Relaxed structures: Ba3MgO

One point defect at a time was put into Ba3MgO: O vacancy; Mg vacancy. The perfect cell has 40 atoms. Its lattice was held, and the atoms relaxed.

Ba3MgO (Pm-3m), relaxed in PBEsol:
{"group": "Pm-3m", "cell": {"a": 5.497}, "sites": [["Ba", "3c", 0, 0.5, 0.5], ["Mg", "1a", 0, 0, 0], ["O", "1b", 0.5, 0.5, 0.5]]}

A neutral O vacancy in Ba3MgO (Pm-3m), 40-atom cell, relaxed in PBEsol:
{"group": "Pm-3m", "cell": {"a": 10.995}, "sites": [["Ba", "6e", 0, 0, 0.2696], ["Ba", "6f", 0.2519, 0.5, 0.5], ["Ba", "12h", 0, 0.2548, 0.5], ["Mg", "8g", 0.2493, 0.2493, 0.2493], ["O", "1b", 0.5, 0.5, 0.5], ["O", "3c", 0, 0.5, 0.5], ["O", "3d", 0, 0, 0.5]]}

A neutral Mg vacancy in Ba3MgO (Pm-3m), 40-atom cell, relaxed in PBEsol:
39
Lattice="10.9946 0 0 0 10.9946 0 0 0 10.9946" pbc="T T T"
Mg 5.491 0.003 0.01
Ba 8.303 2.568 0.009
Ba 2.732 2.96 0.005
Mg 5.499 5.497 0.002
Mg 10.969 5.5 0.003
Ba 2.788 8.035 0.005
Ba 8.239 8.418 0.01
Ba 2.628 0.003 2.556
Ba 8.159 5.497 2.594
O 2.715 2.726 2.727
Ba 5.487 2.671 2.714
O 8.266 2.726 2.728
O 2.715 8.274 2.725
O 8.264 8.274 2.729
Ba 10.986 2.861 2.824
Ba 10.984 8.144 2.766
Ba 5.485 8.326 2.767
Ba 2.821 5.5 2.927
Ba 8.29 0.001 2.952
Mg 0.008 0.001 5.507
Mg 5.482 0.001 5.498
Ba 2.78 2.581 5.5
Ba 8.196 2.917 5.507
Mg 5.491 5.5 5.508
Mg 10.986 5.503 5.512
Ba 8.246 8.08 5.506
Ba 2.727 8.42 5.502
Ba 8.157 0.001 8.046
Ba 2.702 5.501 8.077
Ba 10.99 2.719 8.2
Ba 5.491 8.202 8.238
O 2.717 2.727 8.278
O 8.264 2.722 8.275
Ba 5.492 2.797 8.29
O 2.717 8.272 8.279
O 8.264 8.277 8.275
Ba 10.988 8.289 8.261
Ba 2.78 0.004 8.425
Ba 8.285 5.498 8.418
